Relaxed structures: Pd2PtCo3O6

Films of Pd2PtCo3O6 with (100) faces were cut to different thicknesses. Each has the bulk's composition, and bare surfaces. Indices refer to the conventional cell of the ordered crystal (C2/m). The in-plane lattice was held at the bulk's, and all atoms relaxed.

Pd2PtCo3O6 (C2/m), relaxed in PBEsol:
{"group": "C2/m", "cell": {"a": 11.885, "b": 2.808, "c": 8.777, "beta": 124.29}, "sites": [["Co", "2c", 0, 0, 0.5], ["Co", "4i", 0.1664, 0.5, 0.8327], ["O", "4i", 0.0166, 0.5, 0.371], ["O", "4i", 0.1496, 0, 0.9628], ["O", "4i", 0.1829, 0, 0.7038], ["Pd", "4i", 0.1664, 0.5, 0.3327], ["Pt", "2a", 0, 0, 0]]}

The (100) surface of Pd2PtCo3O6 (C2/m), 4.9 Å film, relaxed in PBEsol:
12
Lattice="8.7767 0 0 0 2.808 0 0 0 16.592" pbc="T T F"
O 8.384 1.404 6.512
Pd 4.992 0 6.745
Co 0.795 0 6.782
O 1.985 1.404 6.868
O 6.511 0 8.079
Pt 3.348 1.404 8.296
Co 7.737 1.404 8.296
O 0.185 0 8.513
O 4.711 1.404 9.724
Pd 1.705 0 9.847
Co 5.902 0 9.81
O 7.09 1.404 10.08

The (100) surface of Pd2PtCo3O6 (C2/m), 9.8 Å film, relaxed in PBEsol:
24
Lattice="8.7767 0 0 0 2.808 0 0 0 21.4985" pbc="T T F"
O 8.378 1.404 6.496
Co 0.816 0 6.746
Pd 5 0 6.795
O 2.003 1.404 6.824
O 6.516 0 8.125
Pt 3.279 1.404 8.314
Co 7.759 1.404 8.263
O 0.207 0 8.484
O 4.664 1.404 9.763
Pd 1.551 0 9.939
Co 5.926 0 9.921
O 7.164 1.404 10.08
O 2.88 0 11.419
Co 4.119 1.404 11.577
Pd 8.494 1.404 11.559
O 5.381 0 11.736
O 1.061 1.404 13.015
Co 2.285 0 13.235
Pt 6.766 0 13.184
O 3.528 1.404 13.374
O 8.042 0 14.674
Pd 5.045 1.404 14.704
Co 0.452 1.404 14.752
O 1.667 0 15.003

The (100) surface of Pd2PtCo3O6 (C2/m), 14.7 Å film, relaxed in PBEsol:
36
Lattice="8.7767 0 0 0 2.808 0 0 0 26.4049" pbc="T T F"
O 8.381 1.404 6.495
Co 0.82 0 6.744
Pd 5.001 0 6.794
O 2.006 1.404 6.821
O 6.521 0 8.124
Pt 3.282 1.404 8.311
Co 7.764 1.404 8.263
O 0.211 0 8.48
O 4.671 1.404 9.757
Pd 1.547 0 9.935
Co 5.937 0 9.918
O 7.172 1.404 10.082
O 2.879 0 11.41
Co 4.123 1.404 11.567
Pd 8.497 1.404 11.567
O 5.374 0 11.729
O 1.064 1.404 13.038
Co 2.308 0 13.202
Pt 6.696 0 13.202
O 3.552 1.404 13.367
O 8.019 0 14.676
Co 0.493 1.404 14.838
Pd 4.895 1.404 14.838
O 1.737 0 14.995
O 6.221 1.404 16.323
Pd 3.069 0 16.47
Co 7.456 0 16.486
O 8.722 1.404 16.648
O 4.405 0 17.925
Pt 1.334 1.404 18.094
Co 5.629 1.404 18.142
O 6.872 0 18.281
Pd 8.392 0 19.611
O 2.61 1.404 19.583
Co 3.797 0 19.661
O 5.012 1.404 19.909
